Computed properties of Ir3CuAl4 (I4/mmm)

Ir3CuAl4 was modelled from Ir3CoAl4 (P4/mmm) by replacing Co by Cu, then rearranging the Cu and Ir atoms into a pattern of space group I4/mmm.

The geometry is from r2SCAN (VASP, 500 eV cutoff) under symmetry constraints. Values from PBEsol (Quantum ESPRESSO) and the machine-learned potential SevenNet-0 follow a separate relaxation.

Computing times, on virtual CPUs of a shared Intel Xeon server
Method | k-points | One run
r2SCAN (VASP) | 8×8×8 | not given
PBEsol (Quantum ESPRESSO) | 8×8×8 | 3.4 min on 16 CPUs
TASK (VASP) | 8×8×8 | not given
SevenNet-0 | n/a | under 1 s on 1 CPU
One run is the wall time to compute the 16-atom cell from scratch, at fixed geometry with those k-points, plus any analysis of its bands, orbitals and charges, which differs between methods.

The density of states is a broadened average over interpolated bands, and can be 20% or more from the value at the Fermi level itself.

data_Ir3CuAl4
_symmetry_space_group_name_H-M 'I4/mmm'
_symmetry_Int_Tables_number 139
_cell_length_a 4.184
_cell_length_b 4.184
_cell_length_c 24.434
_cell_angle_alpha 90
_cell_angle_beta 90
_cell_angle_gamma 90
loop_
_atom_site_label
_atom_site_fract_x
_atom_site_fract_y
_atom_site_fract_z
Al1 0 0.5 0.25
Al2 0 0.5 0.1258
Al3 0 0.5 0
Cu1 0 0 0.3112
Ir1 0 0 0.1866
Ir2 0 0 0.0622
Ir3 0 0 0.437

At 0 K, SevenNet-0 finds no imaginary vibration in a supercell of 64 atoms.

Formation energy (eV/atom): r2SCAN gives −0.868, PBEsol gives −0.754, SevenNet-0 gives −0.803
Volume per atom (Å³): r2SCAN gives 13.36, PBEsol gives 13.31, SevenNet-0 gives 13.75
Bulk modulus (GPa): SevenNet-0 gives 186
Density of states within 0.4 eV of E_F (states/eV per atom): r2SCAN gives 0.24, PBEsol gives 0.26

It has no band gap in r2SCAN.